Relaxed structures from a DFT study of interstitial Cl in ZrO2 (P42/nmc)

They can include metastable forms and reference structures, such as a clean host or a free molecule. Learned potentials proposed many of the starting structures, and made any amorphous part.

A periodic cell (ClO40Zr20, charge -1), relaxed in r2SCAN:
61
Lattice="3.6008 7.2017 -5.2272 3.6008 7.2017 5.2272 7.2017 -3.6008 -5.2272" pbc="T T T"
O 9.95 3.04 -8.329
O 8.066 4.689 -7.61
Zr 9.911 4.447 -6.631
Zr 6.345 4.383 -6.52
O 10.243 2.638 -5.792
O 6.348 6.263 -5.695
O 13.461 9.928 -5.627
O 9.928 6.153 -5.396
O 6.291 2.667 -5.321
O 8.287 4.242 -5.121
O 8.224 0.933 -4.965
O 11.505 8.143 -4.861
O 8.55 8.042 -4.693
Zr 8.203 5.998 -4.069
Zr 4.469 6.15 -4.119
Zr 11.727 9.998 -4.052
Zr 4.439 2.837 -3.933
Zr 11.653 6.342 -3.883
Zr 8.203 9.843 -3.857
Zr 8.114 -0.885 -3.826
Zr 7.932 2.64 -3.77
O 6.314 5.029 -3.532
Cl 6.408 7.524 -3.359
O 9.924 2.481 -3.139
O 6.346 10.23 -2.924
O 6.302 -0.765 -2.813
O 2.688 2.602 -2.806
O 10.083 9.946 -2.811
O 6.12 2.529 -2.742
O 9.737 6.439 -2.728
O 4.279 4.558 -2.513
O 8.287 11.768 -2.507
O 8.223 4.319 -2.369
O 8.066 0.993 -2.293
O 11.803 8.085 -2.344
O 4.438 0.725 -2.083
O 4.507 8.585 -2.138
O 8.176 8.721 -1.942
Zr 6.229 4.459 -1.476
Zr 6.416 11.796 -1.538
Zr 2.528 0.849 -1.448
Zr 10.014 8.176 -1.335
Zr 6.277 0.871 -1.161
Zr 2.711 4.305 -1.192
Zr 9.85 4.714 -1.153
Zr 6.28 8.336 -1.053
O 6.16 6.309 -0.667
O 6.395 2.786 -0.253
O 2.756 2.519 -0.188
O 9.856 6.504 -0.124
O 6.151 10.146 -0.142
O 8.036 11.668 -0.017
O 4.535 4.36 0.122
O 8.1 4.652 0.233
O 0.729 0.931 0.267
O 4.63 8.134 0.371
O 7.814 8.191 0.503
Zr 4.485 6.198 1.085
Zr 8.127 6.401 1.441
O 6.211 6.53 2.12
O 4.303 8.235 2.887

A periodic cell (ClO40Zr20, charge +1), relaxed in r2SCAN:
61
Lattice="3.6008 7.2017 -5.2272 3.6008 7.2017 5.2272 7.2017 -3.6008 -5.2272" pbc="T T T"
O 9.62 2.613 -7.867
O 8.053 4.567 -7.671
Zr 6.336 4.31 -6.545
Zr 9.845 4.488 -6.477
O 6.828 6.207 -5.792
O 6.263 2.586 -5.522
O 9.996 2.714 -5.355
O 9.896 6.266 -5.412
O 13.428 9.85 -5.345
Cl 5.392 7.175 -5.242
O 8.162 8.143 -5.098
O 8.149 4.39 -5.001
O 8.191 0.974 -4.863
O 4.611 4.535 -4.949
O 11.607 8.105 -4.875
O 7.574 -2.625 -4.678
Zr 4.644 2.673 -4.043
Zr 8.088 6.264 -3.952
Zr 8.046 9.831 -3.96
Zr 11.623 9.982 -4.008
Zr 8.12 -0.758 -3.863
Zr 8.237 2.751 -3.784
Zr 11.685 6.303 -3.834
Zr 4.23 6.078 -3.503
O 2.83 2.706 -2.965
O 6.284 6.027 -2.996
O 6.364 2.902 -2.944
O 9.833 6.296 -2.852
O 9.866 9.842 -2.877
O 6.38 -0.963 -2.763
O 6.283 9.877 -2.84
O 10.023 2.772 -2.733
O 4.806 0.98 -2.561
O 7.991 8.023 -2.474
O 8.186 4.5 -2.364
O 8.162 0.957 -2.291
O 8.184 11.776 -2.332
O 4.399 4.497 -2.217
O 4.472 7.823 -2.217
O 11.658 7.87 -2.225
Zr 2.992 1.11 -1.695
Zr 6.358 4.511 -1.379
Zr 9.781 8.028 -1.424
Zr 9.937 4.536 -1.274
Zr 6.406 11.764 -1.26
Zr 6.407 0.852 -1.186
Zr 6.255 8.15 -1.23
Zr 2.584 4.507 -1.137
O 6.18 6.272 -0.35
O 6.345 2.725 -0.282
O 6.305 9.974 -0.271
O 2.59 2.629 -0.24
O 9.864 6.406 -0.2
O 7.999 8.087 0.147
O 8.09 4.556 0.192
O 4.425 4.433 0.334
O 4.539 8.141 0.327
Zr 4.559 6.272 1.253
Zr 8.22 6.315 1.3
O 6.365 6.632 2.178
O 4.536 8.363 2.986

A periodic cell (ClO40Zr20, charge +3), relaxed in r2SCAN:
61
Lattice="3.6008 7.2017 -5.2272 3.6008 7.2017 5.2272 7.2017 -3.6008 -5.2272" pbc="T T T"
O 9.923 2.563 -8.067
O 8.141 4.489 -7.719
Zr 6.312 4.477 -6.612
Zr 9.801 4.537 -6.525
O 6.347 2.7 -5.531
O 10.096 2.795 -5.453
O 6.165 6.226 -5.435
O 10.045 6.294 -5.426
O 13.609 9.887 -5.434
O 8.22 1.129 -5.119
O 8.113 4.571 -5.097
O 8.071 8.035 -5.11
O 11.723 8.215 -5.067
Cl 4.483 8.1 -4.009
Zr 8.068 9.845 -3.98
Zr 8.123 -0.376 -3.875
Zr 4.498 2.526 -3.888
Zr 8.088 2.87 -3.932
Zr 4.497 5.756 -3.903
Zr 8.053 6.302 -3.901
Zr 11.699 6.557 -3.889
Zr 11.739 9.953 -3.942
O 6.305 2.669 -2.924
O 9.907 9.925 -2.928
O 6.342 -0.832 -2.811
O 2.716 2.673 -2.811
O 9.874 2.742 -2.824
O 6.271 6.246 -2.824
O 9.848 6.294 -2.818
O 6.291 9.999 -2.824
O 4.557 0.869 -2.471
O 8.03 4.513 -2.479
O 8.092 8.127 -2.491
O 8.104 1.021 -2.405
O 4.525 4.364 -2.414
O 11.689 8.091 -2.421
O 8.101 11.717 -2.428
O 4.5 8.079 -1.958
Zr 9.781 4.481 -1.375
Zr 9.892 8.117 -1.355
Zr 2.82 0.872 -1.35
Zr 6.317 0.89 -1.292
Zr 2.717 4.529 -1.293
Zr 6.291 4.52 -1.28
Zr 6.413 8.087 -1.312
Zr 6.298 11.665 -1.288
O 0.891 0.979 -0.476
O 6.275 2.698 -0.282
O 2.693 2.704 -0.193
O 6.198 6.313 -0.207
O 9.956 6.393 -0.18
O 6.07 9.816 -0.227
O 8.141 4.521 0.113
O 8.073 8.073 0.131
O 8.013 11.422 0.103
O 4.488 4.421 0.156
O 4.507 8.106 1.111
Zr 4.505 6.058 1.343
Zr 8.177 6.299 1.293
O 6.362 6.281 2.394
O 4.507 8.089 2.618

A periodic cell (ClO40Zr20, charge +5), relaxed in r2SCAN:
61
Lattice="3.6008 7.2017 -5.2272 3.6008 7.2017 5.2272 7.2017 -3.6008 -5.2272" pbc="T T T"
O 9.812 2.776 -8.113
O 7.989 4.519 -7.763
Zr 9.878 4.425 -6.673
Zr 6.302 4.392 -6.513
O 6.669 6.212 -5.722
O 10.014 2.647 -5.497
O 9.809 6.319 -5.523
O 13.62 9.95 -5.495
O 6.285 2.636 -5.389
O 8.218 4.225 -5.224
O 8.076 0.832 -5.094
O 4.575 4.505 -5.074
O 11.67 8.176 -5.064
O 4.859 8.034 -4.861
O 7.773 8.052 -4.491
Zr 8.334 5.886 -4.21
Zr 8.064 2.566 -3.952
Zr 4.277 6.225 -4.01
Zr 8.096 -0.892 -3.941
Zr 4.545 2.711 -3.87
Zr 11.555 9.886 -3.89
Zr 11.699 6.481 -3.82
Cl 6.702 7.915 -3.359
O 6.42 6.415 -3.239
O 6.336 -1 -2.882
O 6.351 10.112 -2.899
O 2.708 2.701 -2.83
O 6.349 2.691 -2.787
O 9.81 2.71 -2.825
O 9.81 6.464 -2.85
O 9.777 9.767 -2.765
O 8.034 4.553 -2.583
O 8.121 0.857 -2.482
O 4.572 4.62 -2.478
O 8.166 11.847 -2.458
O 11.725 8.129 -2.398
O 4.56 0.96 -2.225
O 4.643 8.002 -2.245
O 7.683 8.042 -2.203
Zr 2.652 0.888 -1.414
Zr 6.406 0.873 -1.418
Zr 9.751 4.513 -1.395
Zr 6.296 4.368 -1.271
Zr 2.773 4.489 -1.332
Zr 6.328 11.736 -1.329
Zr 9.989 8.051 -1.237
Zr 6.081 8.167 -0.712
O 6.446 6.248 -0.398
O 2.887 2.761 -0.266
O 6.098 2.597 -0.172
O 9.922 6.214 -0.22
O 6.28 10.055 -0.096
O 8.042 4.37 0.1
O 4.633 4.664 0.148
O 8.076 8.115 0.302
O 4.375 8.211 0.377
Zr 4.525 3.074 1.27
Zr 8.075 6.21 1.251
Zr 4.368 6.375 1.372
O 6.266 6.626 2.137
O 4.382 8.179 2.94

A periodic cell (ClO40Zr20, atomic moments summing to 0.9 μB), relaxed in r2SCAN:
61
Lattice="3.6008 7.2017 -5.2272 3.6008 7.2017 5.2272 7.2017 -3.6008 -5.2272" pbc="T T T"
O 9.881 2.879 -8.22
O 8.095 4.639 -7.649
Zr 9.89 4.412 -6.604
Zr 6.343 4.395 -6.54
O 10.133 2.637 -5.654
O 6.56 6.28 -5.744
O 13.445 9.915 -5.563
O 9.917 6.179 -5.476
O 6.294 2.673 -5.355
O 8.228 4.271 -5.104
O 4.483 4.503 -5.137
O 8.194 0.882 -4.951
O 11.529 8.135 -4.893
O 8.534 8.073 -4.761
Zr 8.275 6.047 -4.134
Zr 4.333 6.209 -4.067
Zr 11.678 9.977 -4.027
Zr 4.438 2.74 -3.862
Zr 11.663 6.368 -3.881
Zr 8.174 9.86 -3.858
Zr 8.085 -0.908 -3.842
Zr 8.032 2.611 -3.812
O 6.255 5.327 -3.439
Cl 6.426 7.459 -3.382
O 9.932 2.549 -3.014
O 6.279 -0.732 -2.851
O 2.631 2.632 -2.801
O 6.24 2.704 -2.807
O 9.812 6.412 -2.791
O 10.035 9.965 -2.824
O 6.3 10.114 -2.849
O 8.19 4.406 -2.417
O 4.339 4.473 -2.425
O 8.229 11.76 -2.442
O 8.077 0.982 -2.3
O 11.767 8.105 -2.327
O 4.475 0.984 -2.22
O 4.452 8.407 -2.238
O 8.169 8.647 -2.007
Zr 6.397 11.769 -1.463
Zr 2.586 0.861 -1.444
Zr 6.253 4.464 -1.378
Zr 9.979 8.168 -1.315
Zr 6.283 0.894 -1.207
Zr 2.704 4.334 -1.196
Zr 9.859 4.644 -1.244
Zr 6.268 8.349 -1.088
O 6.157 6.339 -0.636
O 2.766 2.54 -0.177
O 6.37 2.772 -0.246
O 9.856 6.425 -0.19
O 6.206 10.125 -0.123
O 0.743 0.905 0.239
O 4.54 4.413 0.201
O 8.073 4.614 0.195
O 4.586 8.159 0.332
O 7.858 8.152 0.425
Zr 4.484 6.258 1.159
Zr 8.133 6.35 1.359
O 6.264 6.495 2.134
O 4.361 8.134 2.87

A periodic cell (ClO40Zr20, charge +2, atomic moments summing to 0.9 μB), relaxed in r2SCAN:
61
Lattice="3.6008 7.2017 -5.2272 3.6008 7.2017 5.2272 7.2017 -3.6008 -5.2272" pbc="T T T"
O 9.604 2.593 -7.854
O 8.049 4.564 -7.68
Zr 6.327 4.288 -6.555
Zr 9.831 4.498 -6.48
O 6.768 6.237 -5.857
O 6.262 2.574 -5.522
O 9.886 6.271 -5.401
O 9.981 2.74 -5.332
O 13.451 9.844 -5.318
Cl 5.396 7.189 -5.233
O 8.151 8.151 -5.114
O 8.1 4.422 -5.013
O 4.618 4.53 -4.96
O 8.186 0.997 -4.873
O 11.626 8.101 -4.89
O 7.637 -2.645 -4.617
Zr 4.643 2.658 -4.062
Zr 8.11 6.293 -3.955
Zr 8.038 9.848 -3.954
Zr 11.615 9.981 -4.003
Zr 8.122 -0.722 -3.861
Zr 8.226 2.772 -3.792
Zr 11.699 6.32 -3.84
Zr 4.203 6.05 -3.511
O 2.828 2.7 -2.968
O 6.269 6.086 -3.019
O 6.362 2.929 -2.947
O 9.869 9.835 -2.87
O 6.386 -0.96 -2.753
O 9.843 6.267 -2.849
O 6.278 9.872 -2.834
O 10.005 2.776 -2.718
O 4.815 0.993 -2.572
O 8.005 8.017 -2.488
O 8.171 4.528 -2.361
O 8.159 0.961 -2.305
O 8.179 11.772 -2.347
O 4.394 4.497 -2.224
O 4.45 7.799 -2.194
O 11.656 7.841 -2.223
Zr 3.014 1.139 -1.689
Zr 6.333 4.493 -1.367
Zr 9.784 8.014 -1.414
Zr 9.909 4.507 -1.261
Zr 6.409 11.752 -1.263
Zr 6.41 0.844 -1.194
Zr 6.257 8.134 -1.239
Zr 2.58 4.53 -1.126
O 6.19 6.265 -0.352
O 6.348 2.721 -0.278
O 6.328 9.963 -0.272
O 2.593 2.645 -0.235
O 9.907 6.378 -0.189
O 8.02 8.061 0.127
O 8.109 4.546 0.186
O 4.433 4.443 0.322
O 4.554 8.148 0.345
Zr 4.553 6.282 1.265
Zr 8.232 6.306 1.298
O 6.383 6.635 2.17
O 4.546 8.296 3.016

A periodic cell (ClO40Zr20, charge +4, atomic moments summing to 0.9 μB), relaxed in r2SCAN:
61
Lattice="3.6008 7.2017 -5.2272 3.6008 7.2017 5.2272 7.2017 -3.6008 -5.2272" pbc="T T T"
O 9.717 2.696 -8.065
O 7.973 4.487 -7.751
Zr 9.752 4.424 -6.66
Zr 6.241 4.518 -6.568
O 6.653 6.287 -5.711
O 9.996 2.703 -5.459
O 9.961 6.222 -5.532
O 13.516 9.967 -5.462
O 6.282 2.72 -5.445
O 8.179 4.371 -5.163
O 4.554 4.563 -5.081
O 8.068 0.935 -5.042
O 8.29 8.135 -4.977
O 11.628 8.169 -5.009
O 4.787 8.032 -4.702
Zr 8.377 6.139 -4.203
Zr 11.534 9.945 -3.962
Zr 8.12 10.058 -4.047
Zr 8.039 -0.8 -3.943
Zr 4.562 2.734 -3.904
Zr 8.085 2.705 -3.938
Zr 4.17 6.204 -3.941
Zr 11.769 6.461 -3.808
O 6.274 6.194 -3.275
Cl 6.466 7.783 -3.327
O 6.304 -1.013 -2.879
O 2.764 2.715 -2.789
O 6.342 2.713 -2.816
O 9.843 2.745 -2.826
O 9.918 6.366 -2.85
O 9.772 9.732 -2.825
O 6.322 9.813 -2.787
O 8.064 4.606 -2.554
O 4.514 4.595 -2.45
O 8.057 11.727 -2.476
O 8.128 0.831 -2.433
O 4.562 0.901 -2.425
O 7.798 7.74 -2.384
O 11.72 8.084 -2.346
O 4.499 7.818 -2.125
Zr 2.746 0.912 -1.358
Zr 9.781 4.569 -1.403
Zr 6.317 0.892 -1.332
Zr 2.746 4.504 -1.295
Zr 6.318 4.502 -1.324
Zr 9.995 8.126 -1.252
Zr 6.303 11.794 -1.319
Zr 6.136 8.265 -0.851
O 6.329 6.313 -0.343
O 2.752 2.741 -0.194
O 6.27 2.758 -0.244
O 9.986 6.284 -0.228
O 6.297 10.104 -0.086
O 8.08 4.51 0.115
O 4.557 4.564 0.156
O 8.073 8.149 0.204
O 4.621 8.189 0.492
Zr 4.434 6.315 1.329
Zr 8.06 6.297 1.269
O 6.265 6.389 2.251
O 4.475 8.13 3.068

A periodic cell (ClO40Zr20, charge +5), relaxed in r2SCAN:
61
Lattice="3.6008 7.2017 -5.2272 3.6008 7.2017 5.2272 7.2017 -3.6008 -5.2272" pbc="T T T"
O 9.938 2.467 -8.14
O 8.092 4.456 -7.696
Zr 6.246 4.479 -6.594
Zr 9.691 4.602 -6.444
O 6.273 2.723 -5.47
O 10.125 2.845 -5.474
O 10.101 6.396 -5.454
O 6.231 6.212 -5.381
O 8.224 1.197 -5.227
O 12.066 8.366 -5.162
O 8.13 4.577 -5.067
O 8.039 8.075 -5.127
Zr 8.066 -0.412 -4.072
Zr 11.765 6.627 -4.001
Zr 8.077 9.83 -3.976
Zr 4.481 2.549 -3.928
Zr 8.109 2.838 -3.895
Zr 4.597 5.766 -3.91
Zr 8.033 6.35 -3.918
Zr 11.663 9.966 -3.895
Cl 4.399 8.088 -3.391
O 6.301 2.635 -2.872
O 2.707 2.767 -2.851
O 9.86 6.295 -2.886
O 9.873 9.921 -2.868
O 6.269 9.979 -2.877
O 6.262 -0.818 -2.838
O 9.857 2.693 -2.801
O 6.297 6.294 -2.748
O 4.47 0.898 -2.468
O 8.079 0.954 -2.533
O 4.586 4.346 -2.46
O 8.005 4.525 -2.487
O 8.123 8.127 -2.494
O 11.637 8.125 -2.537
O 8.11 11.672 -2.521
O 4.506 8.155 -1.702
Zr 9.772 4.717 -1.486
Zr 6.305 11.511 -1.466
Zr 6.278 0.928 -1.419
Zr 2.705 4.517 -1.407
Zr 9.928 8.197 -1.375
Zr 2.756 0.826 -1.333
Zr 6.3 4.44 -1.271
Zr 6.533 7.974 -1.245
O 2.383 2.573 -0.261
O 10.074 6.413 -0.268
O 6.972 13.849 -0.286
O 0.689 0.631 -0.223
O 6.329 2.664 -0.195
O 6.14 9.737 -0.248
O 6.196 6.228 -0.145
O 7.957 11.467 0.04
O 4.357 4.34 0.087
O 8.221 4.504 0.111
O 8.121 8.004 0.146
O 4.537 8.13 1.241
Zr 4.435 6.041 1.289
Zr 8.074 6.247 1.342
O 6.306 6.267 2.441
O 4.498 8.111 2.728

A periodic cell (ClO40Zr20, charge +4, atomic moments summing to 0.9 μB), relaxed in r2SCAN:
61
Lattice="3.6008 7.2017 -5.2272 3.6008 7.2017 5.2272 7.2017 -3.6008 -5.2272" pbc="T T T"
O 9.898 2.672 -8.123
O 8.023 4.467 -7.746
Zr 6.216 4.433 -6.655
Zr 9.589 4.578 -6.458
O 6.309 2.697 -5.527
O 6.18 6.214 -5.499
O 13.595 9.887 -5.519
O 10.026 2.814 -5.446
O 9.96 6.321 -5.407
O 8.219 1.099 -5.274
O 11.741 8.195 -5.257
O 8.052 4.545 -5.082
O 8.051 8.043 -5.106
Zr 8.104 -0.596 -4.215
Zr 4.506 5.992 -4.209
Zr 11.727 6.58 -3.985
Zr 8.113 9.839 -4.045
Zr 11.693 9.962 -4.043
Zr 4.493 2.631 -3.941
Zr 8.119 2.763 -3.943
Zr 8.153 6.313 -3.88
O 6.305 2.686 -2.902
O 2.719 2.796 -2.861
Cl 4.496 8.096 -2.885
O 6.309 9.905 -2.895
O 9.902 9.911 -2.946
O 6.226 -0.883 -2.818
O 9.89 2.639 -2.848
O 6.379 6.299 -2.811
O 9.926 6.297 -2.829
O 8.067 0.874 -2.634
O 4.56 4.522 -2.633
O 11.716 8.166 -2.61
O 8.075 11.639 -2.61
O 4.476 0.928 -2.471
O 8.117 4.472 -2.471
O 8.195 8.135 -2.52
Zr 2.765 4.552 -1.454
Zr 6.328 0.891 -1.42
Zr 6.282 4.517 -1.41
Zr 9.987 8.159 -1.421
Zr 6.241 11.644 -1.443
Zr 2.805 0.842 -1.286
Zr 9.802 4.538 -1.3
Zr 6.623 8.026 -1.239
O 4.504 8.095 -1.188
O 2.616 2.702 -0.294
O 6.303 2.704 -0.304
O 10.039 6.382 -0.28
O 6.248 6.278 -0.175
O 6.177 9.793 -0.227
O 4.455 4.408 -0.028
O 8.001 11.498 -0.044
O 8.166 4.556 0.122
O 8.153 8.054 0.143
O 0.899 0.897 0.307
Zr 4.475 6.022 1.244
Zr 8.052 6.287 1.345
O 4.516 8.102 1.488
O 6.277 6.29 2.406
O 4.51 8.114 2.969

A periodic cell (ClO40Zr20, charge +5), relaxed in HSE06:
61
Lattice="3.6008 7.2017 -5.2272 3.6008 7.2017 5.2272 7.2017 -3.6008 -5.2272" pbc="T T T"
O 9.811 2.781 -8.132
O 7.986 4.517 -7.765
Zr 9.875 4.418 -6.693
Zr 6.31 4.383 -6.508
O 6.689 6.202 -5.748
O 9.796 6.312 -5.551
O 10.028 2.644 -5.513
O 13.623 9.942 -5.514
O 6.294 2.627 -5.383
O 8.219 4.208 -5.221
O 8.074 0.819 -5.081
O 4.581 4.497 -5.067
O 11.653 8.175 -5.046
O 7.767 8.049 -4.456
Zr 8.346 5.874 -4.226
Zr 4.27 6.224 -4.027
Zr 8.103 -0.908 -3.932
Zr 8.056 2.551 -3.945
Zr 4.542 2.709 -3.868
Zr 11.545 9.888 -3.89
Zr 11.708 6.491 -3.81
O 6.425 6.433 -3.281
Cl 6.718 7.912 -3.35
O 6.333 -1.001 -2.904
O 9.817 6.471 -2.87
O 6.348 10.156 -2.914
O 2.711 2.706 -2.828
O 6.345 2.69 -2.788
O 9.807 2.704 -2.836
O 9.783 9.766 -2.765
O 8.045 4.555 -2.576
O 8.11 0.865 -2.473
O 4.576 4.623 -2.47
O 8.175 11.848 -2.454
O 11.738 8.126 -2.383
O 4.559 0.966 -2.209
O 4.639 8.018 -2.218
O 7.647 8.067 -2.181
Zr 2.648 0.883 -1.425
Zr 6.4 0.877 -1.42
Zr 9.753 4.508 -1.394
Zr 6.3 4.362 -1.262
Zr 2.795 4.482 -1.329
Zr 6.327 11.724 -1.342
Zr 10.016 8.043 -1.224
Zr 6.064 8.158 -0.675
O 6.456 6.242 -0.412
O 2.907 2.759 -0.271
O 6.1 2.602 -0.176
O 9.904 6.217 -0.24
O 6.272 10.061 -0.095
O 8.04 4.368 0.107
O 4.641 4.669 0.156
O 8.062 8.121 0.32
O 1.232 0.837 0.365
O 4.372 8.215 0.404
Zr 8.069 6.209 1.243
Zr 4.526 3.088 1.272
Zr 4.361 6.376 1.379
O 6.263 6.646 2.118
O 4.379 8.174 2.947

A periodic cell (ClO40Zr20, charge +4, net moment 1 μB), relaxed in HSE06:
61
Lattice="3.6008 7.2017 -5.2272 3.6008 7.2017 5.2272 7.2017 -3.6008 -5.2272" pbc="T T T"
O 9.729 2.723 -8.102
O 7.948 4.477 -7.753
Zr 9.73 4.415 -6.686
Zr 6.229 4.527 -6.566
O 6.634 6.288 -5.7
O 9.952 6.205 -5.568
O 10.03 2.704 -5.498
O 13.489 9.928 -5.504
O 6.297 2.725 -5.434
O 8.198 4.362 -5.171
O 4.559 4.551 -5.09
O 8.082 0.947 -5.034
O 8.303 8.122 -4.961
O 11.582 8.156 -4.978
O 4.682 8.048 -4.72
Zr 8.396 6.134 -4.234
Zr 8.043 -0.801 -3.961
Zr 4.162 6.21 -3.992
Zr 11.532 9.944 -3.97
Zr 8.105 10.039 -4.043
Zr 8.073 2.713 -3.918
Zr 4.574 2.754 -3.899
Zr 11.779 6.462 -3.782
O 6.277 6.219 -3.286
Cl 6.441 7.765 -3.263
O 6.321 -1.093 -2.914
O 9.849 2.747 -2.855
O 9.905 6.406 -2.86
O 2.789 2.706 -2.788
O 6.334 2.726 -2.805
O 9.767 9.71 -2.827
O 6.301 9.856 -2.796
O 4.526 4.599 -2.458
O 8.072 4.61 -2.546
O 8.064 11.736 -2.48
O 8.091 0.848 -2.421
O 4.576 0.865 -2.412
O 7.741 7.791 -2.394
O 11.764 8.083 -2.334
O 4.553 7.749 -2.097
Zr 2.749 0.905 -1.364
Zr 9.8 4.574 -1.391
Zr 6.283 11.765 -1.372
Zr 6.299 0.915 -1.287
Zr 2.793 4.498 -1.292
Zr 6.331 4.499 -1.313
Zr 10.061 8.139 -1.24
Zr 6.149 8.27 -0.784
O 6.341 6.302 -0.324
O 2.76 2.722 -0.201
O 6.279 2.777 -0.236
O 9.963 6.318 -0.249
O 6.273 10.126 -0.074
O 8.101 4.512 0.121
O 4.55 4.544 0.155
O 8.053 8.169 0.221
O 4.633 8.192 0.52
Zr 4.438 6.301 1.318
Zr 8.064 6.299 1.277
O 6.263 6.388 2.256
O 4.476 8.161 3.07

A periodic cell (ClO40Zr20, charge +3), relaxed in HSE06:
61
Lattice="3.6008 7.2017 -5.2272 3.6008 7.2017 5.2272 7.2017 -3.6008 -5.2272" pbc="T T T"
O 9.915 2.533 -8.074
O 8.156 4.48 -7.713
Zr 6.325 4.48 -6.618
Zr 9.814 4.539 -6.519
O 6.348 2.699 -5.566
O 10.106 2.799 -5.464
O 6.174 6.224 -5.448
O 10.052 6.295 -5.436
O 13.595 9.893 -5.444
O 8.235 1.129 -5.093
O 8.121 4.57 -5.082
O 8.068 8.032 -5.101
O 11.719 8.217 -5.05
Cl 4.48 8.1 -4.068
Zr 8.066 9.841 -3.986
Zr 4.495 2.525 -3.886
Zr 8.094 2.872 -3.933
Zr 4.496 5.747 -3.882
Zr 8.049 6.303 -3.905
Zr 11.698 6.564 -3.887
Zr 11.742 9.958 -3.946
Zr 8.126 -0.36 -3.849
O 9.906 9.927 -2.951
O 6.306 2.664 -2.949
O 6.337 -0.811 -2.818
O 2.718 2.677 -2.821
O 9.872 2.748 -2.834
O 6.275 6.231 -2.83
O 9.836 6.294 -2.829
O 6.302 10.027 -2.833
O 4.555 0.881 -2.459
O 8.025 4.502 -2.469
O 8.08 8.13 -2.484
O 8.107 1.018 -2.381
O 4.525 4.368 -2.396
O 11.679 8.074 -2.404
O 8.11 11.736 -2.409
O 4.501 8.087 -1.961
Zr 2.831 0.872 -1.356
Zr 9.768 4.481 -1.385
Zr 9.881 8.112 -1.36
Zr 6.319 0.89 -1.291
Zr 2.71 4.525 -1.284
Zr 6.285 4.521 -1.279
Zr 6.401 8.086 -1.307
Zr 6.306 11.667 -1.276
O 0.888 0.959 -0.468
O 6.273 2.7 -0.306
O 2.694 2.691 -0.208
O 6.187 6.312 -0.218
O 9.956 6.392 -0.195
O 6.063 9.815 -0.237
O 8.144 4.528 0.12
O 8.065 8.071 0.148
O 8.002 11.426 0.128
O 4.485 4.417 0.172
O 4.514 8.105 1.166
Zr 4.505 6.051 1.347
Zr 8.182 6.3 1.289
O 6.376 6.276 2.381
O 4.511 8.089 2.604

A periodic cell (ClO40Zr20, charge +2, net moment 1 μB), relaxed in HSE06:
61
Lattice="3.6008 7.2017 -5.2272 3.6008 7.2017 5.2272 7.2017 -3.6008 -5.2272" pbc="T T T"
O 9.604 2.594 -7.867
O 8.047 4.56 -7.666
Zr 6.325 4.283 -6.56
Zr 9.827 4.495 -6.482
O 6.707 6.249 -5.857
O 6.251 2.571 -5.542
O 9.881 6.266 -5.411
O 9.975 2.751 -5.335
O 13.446 9.849 -5.33
Cl 5.396 7.191 -5.23
O 8.155 8.146 -5.103
O 8.088 4.435 -5.002
O 8.193 1.005 -4.86
O 4.61 4.522 -4.947
O 11.616 8.094 -4.878
Zr 4.644 2.649 -4.075
Zr 8.12 6.296 -3.953
Zr 8.033 9.847 -3.96
Zr 11.615 9.979 -4.006
Zr 8.117 -0.711 -3.86
Zr 8.226 2.785 -3.788
Zr 11.698 6.322 -3.835
Zr 4.206 6.044 -3.504
O 2.827 2.683 -2.988
O 6.359 2.937 -2.966
O 6.269 6.107 -3.044
O 9.849 6.264 -2.856
O 9.867 9.839 -2.886
O 6.273 9.864 -2.856
O 6.386 -0.959 -2.766
O 10 2.779 -2.727
O 4.82 0.995 -2.563
O 8.012 8.015 -2.478
O 8.158 0.958 -2.294
O 8.17 4.528 -2.35
O 8.175 11.77 -2.332
O 4.393 4.512 -2.21
O 4.441 7.794 -2.172
O 11.661 7.839 -2.211
Zr 3.018 1.147 -1.698
Zr 6.331 4.49 -1.374
Zr 9.787 8.003 -1.416
Zr 9.899 4.502 -1.254
Zr 6.407 11.754 -1.258
Zr 6.41 0.843 -1.191
Zr 6.256 8.124 -1.243
Zr 2.579 4.542 -1.115
O 6.188 6.259 -0.368
O 2.6 2.657 -0.252
O 6.36 2.723 -0.294
O 6.338 9.96 -0.298
O 9.915 6.367 -0.199
O 8.027 8.053 0.13
O 8.117 4.548 0.199
O 4.43 4.447 0.341
O 4.566 8.152 0.369
O 0.492 0.943 0.614
Zr 4.557 6.289 1.27
Zr 8.226 6.311 1.298
O 6.388 6.635 2.16
O 4.55 8.271 3.056

A periodic cell (ClO40Zr20, charge +1), relaxed in HSE06:
61
Lattice="3.6008 7.2017 -5.2272 3.6008 7.2017 5.2272 7.2017 -3.6008 -5.2272" pbc="T T T"
O 9.629 2.606 -7.885
O 8.052 4.562 -7.654
Zr 6.335 4.317 -6.541
Zr 9.846 4.488 -6.482
O 6.792 6.223 -5.771
O 6.248 2.588 -5.54
O 9.995 2.721 -5.365
O 9.894 6.259 -5.428
O 13.422 9.847 -5.356
Cl 5.395 7.183 -5.235
O 8.171 8.146 -5.082
O 8.149 4.396 -4.99
O 4.6 4.527 -4.933
O 11.595 8.102 -4.863
O 8.203 0.977 -4.85
O 7.608 -2.638 -4.691
Zr 4.647 2.669 -4.047
Zr 8.09 6.269 -3.955
Zr 8.045 9.833 -3.96
Zr 11.623 9.981 -4.013
Zr 8.12 -0.758 -3.871
Zr 8.24 2.756 -3.782
Zr 11.677 6.303 -3.83
Zr 4.242 6.068 -3.494
O 2.83 2.688 -2.972
O 6.367 2.908 -2.959
O 6.294 6.01 -2.994
O 9.827 6.306 -2.86
O 9.868 9.845 -2.889
O 6.275 9.874 -2.861
O 6.384 -0.958 -2.781
O 10.028 2.771 -2.746
O 4.794 0.984 -2.545
O 7.985 8.023 -2.461
O 8.193 4.491 -2.35
O 8.159 0.957 -2.281
O 8.189 11.775 -2.315
O 4.396 4.51 -2.215
O 4.473 7.812 -2.208
O 11.658 7.865 -2.21
Zr 2.978 1.116 -1.704
Zr 6.361 4.508 -1.382
Zr 9.778 8.027 -1.428
Zr 9.937 4.532 -1.269
Zr 6.404 11.765 -1.26
Zr 6.404 0.85 -1.183
Zr 6.253 8.151 -1.226
Zr 2.582 4.515 -1.133
O 6.179 6.27 -0.358
O 2.601 2.642 -0.26
O 6.359 2.725 -0.298
O 6.312 9.976 -0.287
O 9.861 6.401 -0.213
O 8.092 4.561 0.21
O 8.002 8.081 0.156
O 4.429 4.432 0.345
O 4.551 8.142 0.34
Zr 4.558 6.27 1.247
Zr 8.217 6.317 1.303
O 6.362 6.631 2.178
O 4.526 8.374 2.984
